Relaxed structures: AuBi

In AuBi, a fraction x of the Bi atoms was replaced by In. Every composition used one cell of 12 atoms with 6 of these sites, and the atoms and the lattice relaxed.

AuBi (P63/mmc), relaxed in HSEsol:
{"group": "P6_3/mmc", "cell": {"a": 4.541, "c": 5.536}, "sites": [["Au", "2a", 0, 0, 0], ["Bi", "2d", "1/3", "2/3", 0.75]]}

Au6InBi5 (R32), relaxed in PBEsol:
{"group": "R32", "cell": {"a": 7.849, "c": 16.574}, "sites": [["Au", "18f", 0.0035, 0.6787, 0.4173], ["Bi", "6c", 0, 0, 0.1661], ["Bi", "9d", 0, 0.3305, 0], ["In", "3b", 0, 0, 0.5]]}

Au6InBi5 (R32), relaxed in r2SCAN+SOC:
{"group": "R32", "cell": {"a": 7.934, "c": 16.657}, "sites": [["Au", "18f", 0.0055, 0.6825, 0.9175], ["Bi", "6c", 0, 0, 0.3349], ["Bi", "9e", 0, 0.3294, 0.5], ["In", "3a", 0, 0, 0]]}

Au6InBi5 (R32), relaxed in HSE06:
{"group": "R32", "cell": {"a": 7.892, "c": 16.752}, "sites": [["Au", "18f", 0.0023, 0.677, 0.4173], ["Bi", "6c", 0, 0, 0.1666], ["Bi", "9d", 0, 0.332, 0], ["In", "3b", 0, 0, 0.5]]}

Au6InBi5 (R32), relaxed in HSEsol:
{"group": "R32", "cell": {"a": 7.808, "c": 16.563}, "sites": [["Au", "18f", 0.0023, 0.6774, 0.9173], ["Bi", "6c", 0, 0, 0.3334], ["Bi", "9e", 0, 0.3317, 0.5], ["In", "3a", 0, 0, 0]]}

Au2InBi (P-6m2), relaxed in r2SCAN:
{"group": "P-6m2", "cell": {"a": 4.453, "c": 5.606}, "sites": [["Au", "2g", 0, 0, 0.2558], ["Bi", "1e", "2/3", "1/3", 0], ["In", "1d", "1/3", "2/3", 0.5]]}

Au2InBi (P-6m2), relaxed in PBEsol:
{"group": "P-6m2", "cell": {"a": 4.426, "c": 5.548}, "sites": [["Au", "2g", 0, 0, 0.2551], ["Bi", "1e", "2/3", "1/3", 0], ["In", "1d", "1/3", "2/3", 0.5]]}

Au2InBi (P-6m2), relaxed in r2SCAN+SOC:
{"group": "P-6m2", "cell": {"a": 4.445, "c": 5.618}, "sites": [["Au", "2g", 0, 0, 0.2426], ["Bi", "1f", "2/3", "1/3", 0.5], ["In", "1c", "1/3", "2/3", 0]]}

Au2InBi (P-6m2), relaxed in HSE06:
{"group": "P-6m2", "cell": {"a": 4.456, "c": 5.596}, "sites": [["Au", "2g", 0, 0, 0.2452], ["Bi", "1f", "2/3", "1/3", 0.5], ["In", "1c", "1/3", "2/3", 0]]}

Au2InBi (P-6m2), relaxed in HSEsol:
{"group": "P-6m2", "cell": {"a": 4.404, "c": 5.533}, "sites": [["Au", "2g", 0, 0, 0.2452], ["Bi", "1f", "2/3", "1/3", 0.5], ["In", "1c", "1/3", "2/3", 0]]}

Au6In5Bi (R32), relaxed in PBEsol:
{"group": "R32", "cell": {"a": 7.499, "c": 16.575}, "sites": [["Au", "18f", 0.0046, 0.6559, 0.416], ["Bi", "3b", 0, 0, 0.5], ["In", "6c", 0, 0, 0.1638], ["In", "9d", 0, 0.3363, 0]]}

Au6In5Bi (R32), relaxed in r2SCAN+SOC:
{"group": "R32", "cell": {"a": 7.547, "c": 16.617}, "sites": [["Au", "18f", 0.0056, 0.6534, 0.9159], ["Bi", "3a", 0, 0, 0], ["In", "6c", 0, 0, 0.337], ["In", "9e", 0, 0.3372, 0.5]]}

Au6In5Bi (R32), relaxed in HSE06:
{"group": "R32", "cell": {"a": 7.568, "c": 16.712}, "sites": [["Au", "18f", 0.0055, 0.6566, 0.9161], ["Bi", "3a", 0, 0, 0], ["In", "6c", 0, 0, 0.3368], ["In", "9e", 0, 0.3356, 0.5]]}

Au6In5Bi (R32), relaxed in HSEsol:
{"group": "R32", "cell": {"a": 7.472, "c": 16.526}, "sites": [["Au", "18f", 0.0056, 0.6568, 0.9161], ["Bi", "3a", 0, 0, 0], ["In", "6c", 0, 0, 0.3366], ["In", "9e", 0, 0.3354, 0.5]]}

AuIn (P63/mmc), relaxed in r2SCAN:
{"group": "P6_3/mmc", "cell": {"a": 4.267, "c": 5.663}, "sites": [["Au", "2a", 0, 0, 0], ["In", "2d", "1/3", "2/3", 0.75]]}

AuIn (P63/mmc), relaxed in PBEsol:
{"group": "P6_3/mmc", "cell": {"a": 4.248, "c": 5.602}, "sites": [["Au", "2a", 0, 0, 0], ["In", "2c", "1/3", "2/3", 0.25]]}

AuIn (P63/mmc), relaxed in r2SCAN+SOC:
{"group": "P6_3/mmc", "cell": {"a": 4.267, "c": 5.615}, "sites": [["Au", "2a", 0, 0, 0], ["In", "2c", "1/3", "2/3", 0.25]]}

AuIn (P63/mmc), relaxed in HSE06:
{"group": "P6_3/mmc", "cell": {"a": 4.28, "c": 5.669}, "sites": [["Au", "2a", 0, 0, 0], ["In", "2d", "1/3", "2/3", 0.75]]}

AuIn (P63/mmc), relaxed in HSEsol:
{"group": "P6_3/mmc", "cell": {"a": 4.224, "c": 5.611}, "sites": [["Au", "2a", 0, 0, 0], ["In", "2c", "1/3", "2/3", 0.25]]}
